Relaxed structures: CaZn2Si2

Films of CaZn2Si2 with (100) faces were cut to different thicknesses. Each has the bulk's composition, and bare surfaces. The in-plane lattice was held at the bulk's, and all atoms relaxed.

CaZn2Si2 (I4/mmm), relaxed in r2SCAN+D3(BJ)-ATM:
{"group": "I4/mmm", "cell": {"a": 4.183, "c": 10.069}, "sites": [["Ca", "2a", 0, 0, 0], ["Si", "4e", 0, 0, 0.3844], ["Zn", "4d", 0, 0.5, 0.25]]}

The (100) surface of CaZn2Si2 (I4/mmm), 4.2 Å film, relaxed in r2SCAN:
10
Lattice="10.1043 0 0 0 4.2055 0 0 0 15.0852" pbc="T T F"
Zn 2.392 0 6.495
Zn 7.713 0 6.495
Si 1.19 2.103 6.53
Si 8.915 2.103 6.53
Ca 5.052 2.103 6.635
Ca 0 0 8.45
Si 3.862 0 8.555
Si 6.242 0 8.555
Zn 2.661 2.103 8.59
Zn 7.444 2.103 8.59

The (100) surface of CaZn2Si2 (I4/mmm), 4.2 Å film, relaxed in PBEsol:
10
Lattice="10.0444 0 0 0 4.1785 0 0 0 15.0852" pbc="T T F"
Zn 2.401 0 6.493
Zn 7.643 0 6.493
Si 1.188 2.089 6.524
Si 8.856 2.089 6.524
Ca 5.022 2.089 6.652
Ca 0 0 8.434
Si 3.834 0 8.562
Si 6.211 0 8.562
Zn 2.621 2.089 8.592
Zn 7.423 2.089 8.592

The (100) surface of CaZn2Si2 (I4/mmm), 4.2 Å film, relaxed in r2SCAN+D3(BJ)-ATM:
10
Lattice="10.0702 0 0 0 4.1832 0 0 0 15.0852" pbc="T T F"
Zn 2.393 0 6.498
Zn 7.677 0 6.498
Si 1.185 2.092 6.527
Si 8.885 2.092 6.527
Ca 5.035 2.092 6.625
Ca 0 0 8.461
Si 3.85 0 8.559
Si 6.22 0 8.559
Zn 2.642 2.092 8.588
Zn 7.428 2.092 8.588

The (100) surface of CaZn2Si2 (I4/mmm), 6.3 Å film, relaxed in r2SCAN:
15
Lattice="10.1043 0 0 0 4.2055 0 0 0 17.1705" pbc="T T F"
Si 1.174 2.103 6.381
Si 8.93 2.103 6.381
Zn 2.393 0 6.481
Zn 7.711 0 6.481
Ca 5.052 2.103 6.619
Ca 0 0 8.585
Si 3.871 0 8.585
Si 6.234 0 8.585
Zn 2.37 2.103 8.585
Zn 7.734 2.103 8.585
Ca 5.052 2.103 10.551
Zn 2.393 0 10.689
Zn 7.711 0 10.689
Si 1.174 2.103 10.789
Si 8.93 2.103 10.789

The (100) surface of CaZn2Si2 (I4/mmm), 6.3 Å film, relaxed in PBEsol:
15
Lattice="10.0444 0 0 0 4.1785 0 0 0 17.1705" pbc="T T F"
Si 1.174 2.089 6.382
Si 8.871 2.089 6.382
Zn 2.397 0 6.489
Zn 7.647 0 6.489
Ca 5.022 2.089 6.642
Ca 0 0 8.585
Si 3.839 0 8.585
Si 6.206 0 8.585
Zn 2.346 2.089 8.585
Zn 7.699 2.089 8.585
Ca 5.022 2.089 10.528
Zn 2.397 0 10.682
Zn 7.647 0 10.682
Si 1.174 2.089 10.788
Si 8.871 2.089 10.788

The (100) surface of CaZn2Si2 (I4/mmm), 6.3 Å film, relaxed in r2SCAN+D3(BJ)-ATM:
15
Lattice="10.0702 0 0 0 4.1832 0 0 0 17.1705" pbc="T T F"
Si 1.171 2.092 6.385
Si 8.899 2.092 6.385
Zn 2.393 0 6.489
Zn 7.677 0 6.489
Ca 5.035 2.092 6.614
Ca 0 0 8.585
Si 3.858 0 8.585
Si 6.212 0 8.585
Zn 2.363 2.092 8.585
Zn 7.708 2.092 8.585
Ca 5.035 2.092 10.557
Zn 2.393 0 10.681
Zn 7.677 0 10.681
Si 1.171 2.092 10.786
Si 8.899 2.092 10.786

The (100) surface of CaZn2Si2 (I4/mmm), 8.3 Å film, relaxed in r2SCAN:
20
Lattice="10.1043 0 0 0 4.2055 0 0 0 19.2557" pbc="T T F"
Zn 2.326 0 6.471
Zn 7.778 0 6.471
Si 1.189 2.103 6.463
Si 8.915 2.103 6.463
Ca 5.052 2.103 6.602
Si 3.871 0 8.459
Si 6.233 0 8.459
Ca 0 0 8.636
Zn 2.466 2.103 8.636
Zn 7.638 2.103 8.636
Zn 2.586 0 10.619
Zn 7.518 0 10.619
Ca 5.052 2.103 10.62
Si 1.181 2.103 10.796
Si 8.923 2.103 10.796
Ca 0 0 12.654
Si 3.863 0 12.793
Si 6.241 0 12.793
Zn 2.726 2.103 12.785
Zn 7.378 2.103 12.785

The (100) surface of CaZn2Si2 (I4/mmm), 8.3 Å film, relaxed in PBEsol:
20
Lattice="10.0444 0 0 0 4.1785 0 0 0 19.2557" pbc="T T F"
Zn 2.327 0 6.485
Zn 7.717 0 6.485
Si 1.187 2.089 6.474
Si 8.857 2.089 6.474
Ca 5.022 2.089 6.636
Si 3.844 0 8.472
Si 6.201 0 8.472
Ca 0 0 8.645
Zn 2.451 2.089 8.641
Zn 7.594 2.089 8.641
Zn 2.572 0 10.615
Zn 7.473 0 10.615
Ca 5.022 2.089 10.611
Si 1.178 2.089 10.784
Si 8.866 2.089 10.784
Ca 0 0 12.62
Si 3.835 0 12.782
Si 6.209 0 12.782
Zn 2.695 2.089 12.771
Zn 7.349 2.089 12.771

The (100) surface of CaZn2Si2 (I4/mmm), 8.3 Å film, relaxed in r2SCAN+D3(BJ)-ATM:
20
Lattice="10.0702 0 0 0 4.1832 0 0 0 19.2557" pbc="T T F"
Zn 2.328 0 6.483
Zn 7.743 0 6.483
Si 1.186 2.092 6.471
Si 8.884 2.092 6.471
Ca 5.035 2.092 6.605
Si 3.859 0 8.468
Si 6.211 0 8.468
Ca 0 0 8.638
Zn 2.459 2.092 8.64
Zn 7.611 2.092 8.64
Zn 2.576 0 10.616
Zn 7.494 0 10.616
Ca 5.035 2.092 10.617
Si 1.176 2.092 10.788
Si 8.895 2.092 10.788
Ca 0 0 12.651
Si 3.849 0 12.785
Si 6.221 0 12.785
Zn 2.707 2.092 12.772
Zn 7.363 2.092 12.772
